BaZn2InSn (P4/nmm)

The starting structure is a calculated one from the Open Quantum Materials Database.

Method
Our DFT code relaxed the cell in r2SCAN, with our DFT code's soft PAW datasets, plane waves to 500 eV, Gaussian smearing of 0.1 eV. A copy was also relaxed with PBEsol (our DFT code) and the machine-learned potential PET-OMAD-S.

Computing times, on virtual CPUs of a shared AMD EPYC server
Method | k-points | One run
r2SCAN (our DFT code) | 7×7×3 | 61 s on 1 CPU
r2SCAN (VASP) | 7×7×3 | not given
PBEsol (our DFT code) | 7×7×3 | 34 s on 1 CPU
v2-sregTM (VASP) | 7×7×3 | not given
r2SCAN+SOC (our DFT code) | 7×7×3 | 2 min on 2 CPUs
HISS (our DFT code) | 7×7×3 | 55 s on 6 CPUs
HSE06 (our DFT code) | 7×7×3 | 48 s on 6 CPUs
PET-OMAD-S | n/a | under 1 s on 1 CPU
One run is the wall time to compute the 10-atom cell from scratch, at fixed geometry with those k-points, plus any analysis of its bands, orbitals and charges, which differs between methods.

The density of states is a broadened average over interpolated bands, and can be 20% or more from the value at the Fermi level itself.

Structure
Tetragonal, P4/nmm (No. 129, origin choice 1), with a = 4.700 Å, c = 11.485 Å
Zn 2a (0, 0, 0), 2c (0, 1/2, 0.3649)
In 2b (0, 0, 1/2)
Sn 2c (0, 1/2, 0.1281)
Ba 2c (1/2, 0, 0.2402)

Stability
At 0 K, PET-OMAD-S finds no imaginary vibration in a supercell of 40 atoms.

Properties
Property | r2SCAN | PBEsol | PET-OMAD-S
Formation energy (eV/atom) | −0.460 | −0.415 | −0.397
Volume per atom (Å³) | 25.37 | 24.49 | 24.46
Bulk modulus (GPa) | n/a | n/a | 47
Density of states at E_F (states/eV per atom) | 0.32 | 0.35 | n/a

It has no band gap in r2SCAN. It has none in HISS or HSE06 either.